Crystal record: SrZnSi2 (P4/mmm)

SrZnSi2 was modelled from SrPb3 (Pm-3m) by replacing 33.3% of the Pb by Zn in an ordered pattern, then replacing Pb by Si.

The geometry is from PBE (Quantum ESPRESSO, 45 Ry cutoff) under symmetry constraints. Values from the machine-learned potential PET-OMat-S and revPBE (VASP) follow a separate relaxation.

Computing times, on virtual CPUs of a shared server
Method | k-points | One run
PBE (Quantum ESPRESSO) | 7×7×7 | 75 s on 1 CPU
revPBE (VASP) | 7×7×7 | not given
r2SCAN+rVV10 (VASP) | 7×7×7 | not given
PET-OMat-S | n/a | under 1 s on 1 CPU
One run is the wall time to compute the 4-atom cell from scratch, at fixed geometry with those k-points, plus any analysis of its bands, orbitals and charges, which differs between methods.

A machine-learned potential finds that this structure, once disturbed, distorts and gains at least 249 meV per atom. The density of states is a broadened average over interpolated bands, and can be 20% or more from the value at the Fermi level itself. In a related crystal, the density of states at E_F and mean Fermi velocity still moved on a denser k-mesh. The Fermi velocity is from interpolated bands, which at times puts it 10 to 20% too low.

Formation energy (eV/atom): PBE gives 0.130, PET-OMat-S gives 0.108, revPBE gives 0.163
Volume per atom (Å³): PBE gives 20.56, PET-OMat-S gives 20.76, revPBE gives 21.18
Bulk modulus (GPa): PET-OMat-S gives 74
Density of states at E_F (states/eV per atom): PBE gives 0.40, revPBE gives 0.39
Highest phonon at Γ (cm⁻¹): PET-OMat-S gives 278
Mean Fermi velocity (10⁵ m/s): PBE gives 6.8, revPBE gives 6.8

It has no band gap in PBE.

At 0 K, PBE in the program VASP finds it unstable, with imaginary vibration at the zone centre (down to 179i cm⁻¹). In PBE it is unstable against its elements.

The crystal is tetragonal (P4/mmm). Its primitive cell in extended XYZ format, in Å:
4
Lattice="4.2904 0 0 0 4.3787 0 0 0 4.3787" pbc="T T T"
Sr 0 0 0
Zn 0 2.189 2.189
Si 2.145 0 2.189
Si 2.145 2.189 0